Computed properties of MnCoPd6 (P4/mmm)

MnCoPd6 was derived from MnCoPt6 (P4/mmm; itself made from Ni3Fe by substitution) by replacing Pt by Pd.

VASP relaxed the cell in r2SCAN, with PBE PAW potentials (Mn_pv, Co, Pd), a 500 eV cutoff, Gaussian smearing of 0.1 eV. That geometry also served for revTPSS (VASP). A copy was also relaxed with PBEsol (VASP) and the machine-learned potential MACE-MPA-0.

Computing times, on virtual CPUs of a shared Intel Xeon server
Method | k-points | One run
r2SCAN (VASP) | 10×10×5 | 3.1 min on 12 CPUs
PBEsol (VASP) | 10×10×5 | 2.5 min on 4 CPUs
revTPSS (VASP) | 10×10×5 | 16 min on 4 CPUs
MACE-MPA-0 | n/a | under 1 s on 1 CPU
One run is the wall time to compute the 8-atom cell from scratch, at fixed geometry with those k-points, plus any analysis of its bands, orbitals and charges, which differs between methods.

The formation energy's elemental references include antiferromagnetic fcc Mn. The density of states is a broadened average over interpolated bands, and can be 20% or more from the value at the Fermi level itself. Bulk MnCoPd6 was computed with parallel spins. At its relaxed geometry under PBEsol, one antiparallel start ends about 105 meV per magnetic atom higher, and no other order was tried.

The crystal is tetragonal (P4/mmm). Its primitive cell in extended XYZ format, in Å:
8
Lattice="0 3.8599 0 0 0 3.8599 7.822 0 0" pbc="T T T"
Mn 0 0 0
Co 3.911 0 0
Pd 0 1.93 1.93
Pd 1.987 1.93 0
Pd 1.987 0 1.93
Pd 3.911 1.93 1.93
Pd 5.835 1.93 0
Pd 5.835 0 1.93

Property | r2SCAN | PBEsol | MACE-MPA-0 | revTPSS
Formation energy (eV/atom) | −0.193 | −0.060 | −0.097 | n/a
Spin moment per atom (μB) | 1.03 | 0.95 | n/a | 0.96
Volume per atom (Å³) | 14.57 | 14.02 | 15.03 | n/a
Bulk modulus (GPa) | n/a | n/a | 149 | n/a
Density of states at E_F (states/eV per atom) | 0.81 | 1.17 | n/a | 0.91

It has no band gap in r2SCAN, and the states at the Fermi level are mainly Pd d. Local-orbital PBEsol in the program CP2K has no result, as it failed a test of convergence.

At 0 K, MACE-MPA-0 finds no imaginary vibration in a supercell of 32 atoms.